Relaxed structures: Zr4GaC2P

The amount of Hf in Zr4GaC2P was varied, by putting it in place of one Zr atom (site 2 of 2) in cells of 32 and 8 atoms. In each cell the atoms and the lattice relaxed.

Zr4GaC2P (P-6m2), relaxed in r2SCAN (VASP):
{"group": "P-6m2", "cell": {"a": 3.407, "c": 13.071}, "sites": [["C", "2h", "1/3", "2/3", 0.2634], ["Ga", "1e", "2/3", "1/3", 0], ["P", "1b", 0, 0, 0.5], ["Zr", "2g", 0, 0, 0.1685], ["Zr", "2i", "2/3", "1/3", 0.3634]]}

Hf substituting for Zr (site 2 of 2) in Zr4GaC2P (P-6m2), 6.25% Hf, relaxed in r2SCAN (VASP):
{"group": "P3m1", "cell": {"a": 6.807, "c": 13.067}, "sites": [["C", "1c", "2/3", "1/3", 0.2623], ["C", "1c", "2/3", "1/3", 0.7378], ["C", "3d", 0.1657, 0.3315, 0.2629], ["C", "3d", 0.1671, 0.3343, 0.7363], ["Ga", "1b", "1/3", "2/3", 0], ["Ga", "3d", 0.313, 0.1565, 0.0008], ["Hf", "1a", 0, 0, 0.1731], ["P", "1a", 0, 0, 0.5], ["P", "3d", 0.0004, 0.5002, 0.4998], ["Zr", "1a", 0, 0, 0.8283], ["Zr", "1b", "1/3", "2/3", 0.3627], ["Zr", "1b", "1/3", "2/3", 0.6366], ["Zr", "3d", 0.334, 0.167, 0.6362], ["Zr", "3d", 0.3341, 0.167, 0.3637], ["Zr", "3d", 0.5, 0.0001, 0.8322], ["Zr", "3d", 0.5002, 0.0003, 0.1679]]}

Hf substituting for Zr (site 2 of 2) in Zr4GaC2P (P-6m2), 6.25% Hf, relaxed in PBEsol (VASP):
{"group": "P3m1", "cell": {"a": 6.712, "c": 13.086}, "sites": [["C", "1c", "2/3", "1/3", 0.2625], ["C", "1c", "2/3", "1/3", 0.7376], ["C", "3d", 0.1659, 0.3318, 0.2626], ["C", "3d", 0.167, 0.3341, 0.7367], ["Ga", "1b", "1/3", "2/3", 0], ["Ga", "3d", 0.318, 0.159, 0.0006], ["Hf", "1a", 0, 0, 0.1722], ["P", "1a", 0, 0, 0.5], ["P", "3d", 0.0005, 0.5003, 0.4998], ["Zr", "1a", 0, 0, 0.8289], ["Zr", "1b", "1/3", "2/3", 0.3613], ["Zr", "1b", "1/3", "2/3", 0.6381], ["Zr", "3d", 0.3338, 0.1669, 0.3622], ["Zr", "3d", 0.3338, 0.1669, 0.6377], ["Zr", "3d", 0.5001, 0.0002, 0.8318], ["Zr", "3d", 0.5002, 0.0004, 0.1683]]}

Hf substituting for Zr (site 2 of 2) in Zr4GaC2P (P-6m2), 25% Hf, relaxed in r2SCAN (VASP):
8
Lattice="3.3911 0 0 -1.6955 2.9368 0 0 0 13.0288" pbc="T T T"
Ga 0 0 0.026
Hf 0 1.958 2.199
C 1.696 0.979 3.386
Zr 0 0 4.721
P 0 1.958 6.506
Zr 0 0 8.301
C 1.696 0.979 9.608
Zr 0 1.958 10.853

Hf substituting for Zr (site 2 of 2) in Zr4GaC2P (P-6m2), 25% Hf, relaxed in PBEsol (VASP):
8
Lattice="3.3473 0 0 -1.6737 2.8989 0 0 0 13.0469" pbc="T T T"
Ga 0 0 0.022
Hf 0 1.933 2.208
C 1.674 0.966 3.395
Zr 0 0 4.715
P 0 1.933 6.517
Zr 0 0 8.325
C 1.674 0.966 9.622
Zr 0 1.933 10.859
